Relaxed structures: HfZrNbN3

Films of HfZrNbN3 with (010) faces were cut to different thicknesses. Each has the bulk's composition, and bare surfaces. Indices refer to the conventional cell of the ordered crystal (Imm2). The in-plane lattice was held at the bulk's, and all atoms relaxed.

The (010) surface of HfZrNbN3 (Imm2), 4.5 Å film, relaxed in PBE:
12
Lattice="9.6457 0 0 0 3.1991 0 0 0 15.2516" pbc="T T F"
N 1.552 1.6 6.294
N 8.04 1.6 6.381
Hf 9.618 0 6.498
Zr 3.171 0 6.588
N 4.869 1.6 6.623
Nb 6.509 0 6.724
Nb 1.687 1.6 8.528
N 0.047 0 8.628
Zr 7.994 1.6 8.663
Hf 4.795 1.6 8.754
N 3.217 0 8.87
N 6.375 0 8.958

The (010) surface of HfZrNbN3 (Imm2), 4.5 Å film, relaxed in r2SCAN:
12
Lattice="9.6343 0 0 0 3.1892 0 0 0 15.2516" pbc="T T F"
N 1.532 1.595 6.276
N 8.052 1.595 6.371
Hf 9.608 0 6.491
Zr 3.155 0 6.606
Nb 6.515 0 6.738
N 4.859 1.595 6.654
Nb 1.698 1.595 8.513
N 0.041 0 8.597
Zr 7.972 1.595 8.646
Hf 4.791 1.595 8.76
N 3.234 0 8.881
N 6.349 0 8.976

The (010) surface of HfZrNbN3 (Imm2), 6.8 Å film, relaxed in PBE:
18
Lattice="9.6457 0 0 0 3.1991 0 0 0 17.5033" pbc="T T F"
N 1.561 1.6 6.372
N 4.858 1.6 6.439
N 8.05 1.6 6.394
Zr 3.207 0 6.611
Hf 9.641 0 6.628
Nb 6.444 0 6.72
N 0.012 0 8.752
N 3.257 0 8.752
N 6.383 0 8.752
Nb 1.639 1.6 8.752
Hf 4.819 1.6 8.752
Zr 8.005 1.6 8.752
Nb 6.444 0 10.784
Zr 3.207 0 10.892
Hf 9.641 0 10.875
N 1.561 1.6 11.131
N 4.858 1.6 11.064
N 8.05 1.6 11.109

The (010) surface of HfZrNbN3 (Imm2), 6.8 Å film, relaxed in r2SCAN:
18
Lattice="9.6343 0 0 0 3.1892 0 0 0 17.5033" pbc="T T F"
N 1.549 1.595 6.371
N 8.061 1.595 6.413
N 4.84 1.595 6.473
Hf 0.002 0 6.64
Zr 3.185 0 6.619
Nb 6.451 0 6.727
N 0.002 0 8.752
N 3.278 0 8.752
N 6.357 0 8.752
Nb 1.653 1.595 8.752
Hf 4.816 1.595 8.752
Zr 7.974 1.595 8.752
Nb 6.451 0 10.777
Hf 0.002 0 10.863
Zr 3.185 0 10.884
N 4.84 1.595 11.031
N 1.549 1.595 11.133
N 8.061 1.595 11.09

The (010) surface of HfZrNbN3 (Imm2), 9.0 Å film, relaxed in PBE:
24
Lattice="9.6457 0 0 0 3.1991 0 0 0 19.7549" pbc="T T F"
N 1.559 1.6 6.337
N 8.049 1.6 6.363
N 4.866 1.6 6.5
Zr 3.192 0 6.585
Hf 9.631 0 6.562
Nb 6.486 0 6.695
N 0.006 0 8.696
Nb 1.673 1.6 8.67
Zr 7.959 1.6 8.711
N 3.272 0 8.767
N 6.353 0 8.845
Hf 4.829 1.6 8.767
N 1.53 1.6 10.91
Hf 0.006 0 10.988
Zr 3.136 0 11.044
N 8.095 1.6 10.988
Nb 6.495 0 11.085
N 4.829 1.6 11.059
Nb 1.663 1.6 13.06
Hf 4.808 1.6 13.193
Zr 8.015 1.6 13.169
N 0.043 0 13.255
N 3.226 0 13.392
N 6.382 0 13.418

The (010) surface of HfZrNbN3 (Imm2), 9.0 Å film, relaxed in r2SCAN:
24
Lattice="9.6343 0 0 0 3.1892 0 0 0 19.7549" pbc="T T F"
N 1.541 1.595 6.302
N 8.06 1.595 6.332
Hf 9.623 0 6.542
Zr 3.164 0 6.612
N 4.855 1.595 6.567
Nb 6.509 0 6.707
Nb 1.69 1.595 8.631
N 0.006 0 8.668
Zr 7.932 1.595 8.667
N 3.282 0 8.805
Hf 4.818 1.595 8.793
N 6.326 0 8.879
N 1.509 1.595 10.876
N 8.1 1.595 10.95
Hf 0 0 10.962
Zr 3.115 0 11.088
Nb 6.507 0 11.124
N 4.823 1.595 11.087
Nb 1.692 1.595 13.048
Zr 7.982 1.595 13.143
N 0.038 0 13.188
Hf 4.806 1.595 13.213
N 3.242 0 13.422
N 6.358 0 13.453
